Relaxed structures: NbP

Hydrostatic pressure was applied to NbP. The atoms and the lattice relaxed at each pressure.

NbP (I41md), at 3 GPa, relaxed in PBEsol (VASP):
{"group": "I4_1md", "cell": {"a": 3.308, "c": 11.193}, "sites": [["Nb", "4a", 0, 0, 0.4996], ["P", "4a", 0, 0, 0.9177]]}

NbP (I41md), at 3 GPa, relaxed in LDA (GPAW):
{"group": "I4_1md", "cell": {"a": 3.288, "c": 11.139}, "sites": [["Nb", "4a", 0, 0, 0.4997], ["P", "4a", 0, 0, 0.9177]]}

NbP (I41md), at 3 GPa, relaxed in r2SCAN (VASP):
{"group": "I4_1md", "cell": {"a": 3.321, "c": 11.388}, "sites": [["Nb", "4a", 0, 0, 0.5001], ["P", "4a", 0, 0, 0.9173]]}

NbP (I41md), at 6 GPa, relaxed in PBEsol (VASP):
{"group": "I4_1md", "cell": {"a": 3.296, "c": 11.123}, "sites": [["Nb", "4a", 0, 0, 0.4995], ["P", "4a", 0, 0, 0.9178]]}

NbP (I41md), at 6 GPa, relaxed in LDA (GPAW):
{"group": "I4_1md", "cell": {"a": 3.277, "c": 11.067}, "sites": [["Nb", "4a", 0, 0, 0.4996], ["P", "4a", 0, 0, 0.9178]]}

NbP (I41md), at 6 GPa, relaxed in r2SCAN (VASP):
{"group": "I4_1md", "cell": {"a": 3.308, "c": 11.32}, "sites": [["Nb", "4a", 0, 0, 0.5], ["P", "4a", 0, 0, 0.9173]]}

NbP (I41md), at 12 GPa, relaxed in PBEsol (VASP):
{"group": "I4_1md", "cell": {"a": 3.274, "c": 10.992}, "sites": [["Nb", "4a", 0, 0, 0.4993], ["P", "4a", 0, 0, 0.918]]}

NbP (I41md), at 12 GPa, relaxed in LDA (GPAW):
{"group": "I4_1md", "cell": {"a": 3.256, "c": 10.938}, "sites": [["Nb", "4a", 0, 0, 0.4994], ["P", "4a", 0, 0, 0.918]]}

NbP (I41md), at 12 GPa, relaxed in r2SCAN (VASP):
{"group": "I4_1md", "cell": {"a": 3.286, "c": 11.17}, "sites": [["Nb", "4a", 0, 0, 0.4998], ["P", "4a", 0, 0, 0.9176]]}

NbP (I41md), at 12 GPa, relaxed in PBE (CP2K):
{"group": "I4_1md", "cell": {"a": 3.304, "c": 11.163}, "sites": [["Nb", "4a", 0, 0, 0.4996], ["P", "4a", 0, 0, 0.9178]]}
